Relaxed structures: Sn2SSe

Sheets with different numbers of (001) layers were taken from layered Sn2SSe, stacked as in the bulk. Indices refer to the conventional cell of the ordered crystal (Amm2). Each sheet stands free in vacuum, and its atoms and in-plane lattice relaxed.

A sheet of Sn2SSe (Amm2), 1 layer, relaxed in LDA (SIESTA):
4
Lattice="4.1524 0 0 0 4.1524 0 0 0 15.8858" pbc="T T F"
Sn 0 0 6.544
S 2.076 2.076 6.764
Se 0 0 9.25
Sn 2.076 2.076 9.352

A sheet of Sn2SSe (Amm2), 2 layers, relaxed in LDA (SIESTA):
8
Lattice="4.147 0 0 0 4.137 0 0 0 21.6921" pbc="T T F"
Sn 0 0 6.592
S 2.074 2.068 6.87
Se 0 0 9.303
Sn 2.074 2.068 9.478
Sn 0 2.068 12.262
S 2.074 0 12.477
Se 0 2.068 14.982
Sn 2.074 0 15.082

A sheet of Sn2SSe (Amm2), 4 layers, relaxed in LDA (SIESTA):
16
Lattice="4.1426 0 0 0 4.1307 0 0 0 33.3047" pbc="T T F"
Sn 0 0 6.711
S 2.071 2.065 6.995
Se 0 0 9.423
Sn 2.071 2.065 9.605
Sn 0 2.065 12.382
S 2.071 0 12.647
Se 0 2.065 15.106
Sn 2.071 0 15.271
Sn 0 0 18.059
S 2.071 2.065 18.323
Se 0 0 20.784
Sn 2.071 2.065 20.946
Sn 0 2.065 23.745
S 2.071 0 23.962
Se 0 2.065 26.468
Sn 2.071 0 26.569
